Relaxed structures: HgI2

Sheets with different numbers of (001) layers were taken from layered HgI2, stacked as in the bulk. Each sheet stands free in vacuum, and its atoms and in-plane lattice relaxed.

HgI2 (I41/amd), relaxed in HSE06+D3 (VASP):
{"group": "I4_1/amd", "origin": 2, "cell": {"a": 8.931, "c": 25.348}, "sites": [["Hg", "16h", 0, 0.0031, 0.3128], ["I", "8e", 0, 0.25, 0.2442], ["I", "8e", 0, 0.25, 0.7548], ["I", "16g", 0.239, 0.011, 0.875]]}

HgI2 (I41/amd), relaxed in rVV10 (our DFT code):
{"group": "I4_1/amd", "origin": 2, "cell": {"a": 9.001, "c": 24.277}, "sites": [["Hg", "16h", 0, 0.0044, 0.3093], ["I", "8e", 0, 0.25, 0.2346], ["I", "8e", 0, 0.25, 0.7639], ["I", "16g", 0.2347, 0.0153, 0.875]]}

HgI2 (I41/amd), relaxed in r2SCAN+D3(BJ) (our DFT code):
{"group": "I4_1/amd", "origin": 2, "cell": {"a": 8.932, "c": 24.694}, "sites": [["Hg", "16h", 0, 0.0039, 0.3117], ["I", "8e", 0, 0.25, 0.2407], ["I", "8e", 0, 0.25, 0.7579], ["I", "16g", 0.2375, 0.0125, 0.875]]}

A sheet of HgI2 (I41/amd), 1 layer, relaxed in HSE06+D3 (VASP):
12
Lattice="8.8839 0 0 0 8.8839 0 0 0 19.817" pbc="T T F"
I 0 0 6.6
I 0 4.442 6.592
Hg 0 2.211 8.352
Hg 0 6.673 8.352
I 2.338 2.338 9.909
I 6.546 2.338 9.909
I 2.338 6.546 9.909
I 6.546 6.546 9.909
Hg 2.211 0 11.465
Hg 6.673 0 11.465
I 0 0 13.217
I 4.442 0 13.225

A sheet of HgI2 (I41/amd), 1 layer, relaxed in rVV10 (our DFT code):
12
Lattice="8.9315 0 0 0 8.9315 0 0 0 19.817" pbc="T T F"
I 0 4.466 6.503
I 0 0 6.559
Hg 0 2.242 8.357
Hg 0 6.689 8.357
I 2.405 2.405 9.909
I 6.527 2.405 9.909
I 2.405 6.527 9.909
I 6.527 6.527 9.909
Hg 2.242 0 11.46
Hg 6.689 0 11.46
I 0 0 13.258
I 4.466 0 13.314

A sheet of HgI2 (I41/amd), 1 layer, relaxed in r2SCAN+D3(BJ) (our DFT code):
12
Lattice="8.8917 0 0 0 8.8917 0 0 0 19.817" pbc="T T F"
I 0 0 6.603
I 0 4.446 6.598
Hg 0 2.211 8.365
Hg 0 6.681 8.365
I 2.349 2.349 9.909
I 6.542 2.349 9.909
I 2.349 6.542 9.909
I 6.542 6.542 9.909
Hg 2.211 0 11.452
Hg 6.681 0 11.452
I 0 0 13.214
I 4.446 0 13.219

A sheet of HgI2 (I41/amd), 2 layers, relaxed in HSE06+D3 (VASP):
24
Lattice="8.9435 0 0 0 8.9168 0 0 0 25.8877" pbc="T T F"
I 0 0 6.502
I 0 4.458 6.522
Hg 0 2.21 8.26
Hg 0 6.707 8.26
I 2.365 2.312 9.77
I 6.579 2.312 9.77
I 2.365 6.605 9.77
I 6.579 6.605 9.77
Hg 2.219 0 11.376
Hg 6.724 0 11.376
I 0 4.458 12.794
I 4.472 4.458 12.795
I 0 0 13.093
I 4.472 0 13.093
Hg 2.219 4.458 14.512
Hg 6.724 4.458 14.512
I 2.365 2.147 16.118
I 6.579 2.147 16.118
I 2.365 6.77 16.118
I 6.579 6.77 16.118
Hg 0 2.248 17.627
Hg 0 6.668 17.627
I 0 0 19.366
I 0 4.458 19.386

A sheet of HgI2 (I41/amd), 2 layers, relaxed in rVV10 (our DFT code):
24
Lattice="9.0113 0 0 0 8.8689 0 0 0 25.8877" pbc="T T F"
I 0 0 6.472
I 0 4.434 6.473
Hg 0 2.202 8.318
Hg 0 6.666 8.318
I 2.421 2.351 9.843
I 6.59 2.351 9.843
I 2.421 6.518 9.843
I 6.59 6.518 9.843
Hg 2.228 0 11.497
Hg 6.783 0 11.497
I 0 4.434 12.598
I 4.506 4.434 12.607
I 0 0 13.29
I 4.506 0 13.281
Hg 2.228 4.434 14.39
Hg 6.783 4.434 14.39
I 2.421 2.083 16.045
I 6.59 2.083 16.045
I 2.421 6.786 16.045
I 6.59 6.786 16.045
Hg 0 2.232 17.57
Hg 0 6.637 17.57
I 0 0 19.414
I 0 4.434 19.416

A sheet of HgI2 (I41/amd), 2 layers, relaxed in r2SCAN+D3(BJ) (our DFT code):
24
Lattice="8.9435 0 0 0 8.8653 0 0 0 25.8877" pbc="T T F"
I 0 0 6.52
I 0 4.433 6.549
Hg 0 2.191 8.309
Hg 0 6.674 8.309
I 2.372 2.313 9.813
I 6.572 2.313 9.813
I 2.372 6.552 9.813
I 6.572 6.552 9.813
Hg 2.21 0 11.428
Hg 6.733 0 11.428
I 0 4.433 12.723
I 4.472 4.433 12.738
I 4.472 0 13.149
I 0 0 13.165
Hg 2.21 4.433 14.46
Hg 6.733 4.433 14.46
I 2.372 2.12 16.075
I 6.572 2.12 16.075
I 2.372 6.746 16.075
I 6.572 6.746 16.075
Hg 0 2.242 17.579
Hg 0 6.624 17.579
I 0 0 19.338
I 0 4.433 19.368
